Cubic RhPdCuAl from first principles

The starting structure is a calculated one from the Alexandria database (agm001344393).

How was it computed?
The geometry is from r2SCAN (our DFT code, 500 eV cutoff) under symmetry constraints. Values from the hybrid HSE06 (our DFT code), PBEsol (our DFT code) and the machine-learned potential PET-OMAD-S follow a separate relaxation.

Computing times, on virtual CPUs of a shared Intel Xeon server
Method | k-points | One run
r2SCAN (our DFT code) | 11×11×11 | 71 s on 1 CPU
PBEsol (our DFT code) | 11×11×11 | 83 s on 1 CPU
mBEEF (VASP) | 11×11×11 | not given
r2SCAN+D3(BJ) (our DFT code) | 11×11×11 | 35 s on 1 CPU
HSE06 (our DFT code) | 9×9×9 | 66 s on 4 CPUs
PET-OMAD-S | n/a | under 1 s on 1 CPU
One run is the wall time to compute the 4-atom cell from scratch, at fixed geometry with those k-points, plus any analysis of its bands, orbitals and charges, which differs between methods.

The Fermi velocity is from interpolated bands, which at times puts it 10 to 20% too low. HSE06 tends to make a metal's bands too wide and its moments too large, so a GGA is often nearer to measurement. The density of states is a broadened average over interpolated bands, and can be 20% or more from the value at the Fermi level itself.

What does the calculation predict?
Property | r2SCAN | HSE06 | PBEsol | PET-OMAD-S
Formation energy (eV/atom) | −0.640 | −0.776 | −0.610 | −0.613
Volume per atom (Å³) | 13.21 | 13.23 | 13.07 | 13.04
Bulk modulus (GPa) | n/a | 188 | 200 | 180
Density of states at E_F (states/eV per atom) | 0.26 | 0.16 | 0.28 | n/a
Shear modulus (GPa) | n/a | 83 | 82 | 67
Debye temperature from elasticity (K) | n/a | 419 | 414 | 375
Highest phonon at Γ (cm⁻¹) | 286 | 278 | 290 | 286
Mean Fermi velocity (10⁵ m/s) | 6.7 | 10.0 | 6.2 | n/a

It has no band gap in r2SCAN. It has none in HSE06 either.

What is known of its stability?
At 0 K, r2SCAN finds no imaginary vibration at the zone centre.

Where are the atoms?
{"space_group": "F-43m (No. 216)", "abc_angstrom": [5.956, 5.956, 5.956], "angles": [90, 90, 90], "sites": [["Al", "4d", 0.25, 0.25, 0.75], ["Cu", "4c", 0.25, 0.25, 0.25], ["Rh", "4a", 0, 0, 0], ["Pd", "4b", 0, 0, 0.5]]}